Relaxed structures: PtPdGe2

Biaxial strain was applied to PtPdGe2 in the (001) plane. Positive strain is tensile. Indices refer to the conventional cell of the ordered crystal (Pmn21). The atoms and the rest of the lattice relaxed, so that the only stress is the imposed one.

PtPdGe2 (Pmn21), -0.75% biaxial strain in the (001) plane, relaxed in r2SCAN:
{"group": "Pmn2_1", "cell": {"a": 3.627, "b": 5.718, "c": 6.238}, "sites": [["Ge", "2a", 0, 0.0593, 0.3834], ["Ge", "2a", 0, 0.5662, 0.7192], ["Pd", "2a", 0, 0.7478, 0.1081], ["Pt", "2a", 0, 0.25, 0.9933]]}

PtPdGe2 (Pmn21), -0.75% biaxial strain in the (001) plane, relaxed in PBEsol:
{"group": "Pmn2_1", "cell": {"a": 3.616, "b": 5.686, "c": 6.188}, "sites": [["Ge", "2a", 0, 0.0624, 0.3848], ["Ge", "2a", 0, 0.5674, 0.7178], ["Pd", "2a", 0, 0.7456, 0.1105], ["Pt", "2a", 0, 0.2474, 0.991]]}

PtPdGe2 (Pmn21), -0.75% biaxial strain in the (001) plane, relaxed in HSE06:
{"group": "Pmn2_1", "cell": {"a": 3.626, "b": 5.704, "c": 6.199}, "sites": [["Ge", "2a", 0, 0.061, 0.3845], ["Ge", "2a", 0, 0.5658, 0.7175], ["Pd", "2a", 0, 0.7477, 0.11], ["Pt", "2a", 0, 0.2492, 0.992]]}

PtPdGe2 (Pmn21), +0.75% biaxial strain in the (001) plane, relaxed in r2SCAN:
{"group": "Pmn2_1", "cell": {"a": 3.682, "b": 5.805, "c": 6.141}, "sites": [["Ge", "2a", 0, 0.0579, 0.3863], ["Ge", "2a", 0, 0.565, 0.7161], ["Pd", "2a", 0, 0.7481, 0.1076], ["Pt", "2a", 0, 0.2506, 0.994]]}

PtPdGe2 (Pmn21), +0.75% biaxial strain in the (001) plane, relaxed in PBEsol:
{"group": "Pmn2_1", "cell": {"a": 3.671, "b": 5.772, "c": 6.086}, "sites": [["Ge", "2a", 0, 0.0608, 0.3879], ["Ge", "2a", 0, 0.5664, 0.7147], ["Pd", "2a", 0, 0.7455, 0.1101], ["Pt", "2a", 0, 0.2476, 0.9914]]}

PtPdGe2 (Pmn21), +0.75% biaxial strain in the (001) plane, relaxed in HSE06:
{"group": "Pmn2_1", "cell": {"a": 3.681, "b": 5.79, "c": 6.099}, "sites": [["Ge", "2a", 0, 0.0596, 0.3876], ["Ge", "2a", 0, 0.5646, 0.7142], ["Pd", "2a", 0, 0.7481, 0.1097], ["Pt", "2a", 0, 0.2499, 0.9926]]}

PtPdGe2 (Pmn21), +1.5% biaxial strain in the (001) plane, relaxed in r2SCAN:
{"group": "Pmn2_1", "cell": {"a": 3.709, "b": 5.848, "c": 6.094}, "sites": [["Ge", "2a", 0, 0.0572, 0.3877], ["Ge", "2a", 0, 0.5645, 0.7146], ["Pd", "2a", 0, 0.7484, 0.1074], ["Pt", "2a", 0, 0.2511, 0.9944]]}

PtPdGe2 (Pmn21), +1.5% biaxial strain in the (001) plane, relaxed in PBEsol:
{"group": "Pmn2_1", "cell": {"a": 3.698, "b": 5.815, "c": 6.036}, "sites": [["Ge", "2a", 0, 0.0601, 0.3895], ["Ge", "2a", 0, 0.5659, 0.713], ["Pd", "2a", 0, 0.7455, 0.11], ["Pt", "2a", 0, 0.2479, 0.9916]]}

PtPdGe2 (Pmn21), +1.5% biaxial strain in the (001) plane, relaxed in HSE06:
{"group": "Pmn2_1", "cell": {"a": 3.709, "b": 5.833, "c": 6.05}, "sites": [["Ge", "2a", 0, 0.059, 0.3892], ["Ge", "2a", 0, 0.5641, 0.7125], ["Pd", "2a", 0, 0.7484, 0.1096], ["Pt", "2a", 0, 0.2504, 0.9928]]}

PtPdGe2 (Pmn21), +1.5% biaxial strain in the (001) plane, other dimensions held, relaxed in r2SCAN:
{"group": "Pmn2_1", "cell": {"a": 3.709, "b": 5.848, "c": 6.188}, "sites": [["Ge", "2a", 0, 0.0556, 0.3866], ["Ge", "2a", 0, 0.5637, 0.716], ["Pd", "2a", 0, 0.7498, 0.1065], ["Pt", "2a", 0, 0.2527, 0.9951]]}

PtPdGe2 (Pmn21), +1.5% biaxial strain in the (001) plane, other dimensions held, relaxed in PBEsol:
{"group": "Pmn2_1", "cell": {"a": 3.698, "b": 5.815, "c": 6.136}, "sites": [["Ge", "2a", 0, 0.0585, 0.388], ["Ge", "2a", 0, 0.5651, 0.7146], ["Pd", "2a", 0, 0.7471, 0.109], ["Pt", "2a", 0, 0.2496, 0.9925]]}

PtPdGe2 (Pmn21), +1.5% biaxial strain in the (001) plane, other dimensions held, relaxed in HSE06:
{"group": "Pmn2_1", "cell": {"a": 3.709, "b": 5.833, "c": 6.148}, "sites": [["Ge", "2a", 0, 0.0575, 0.3877], ["Ge", "2a", 0, 0.5634, 0.714], ["Pd", "2a", 0, 0.7499, 0.1088], ["Pt", "2a", 0, 0.2521, 0.9935]]}
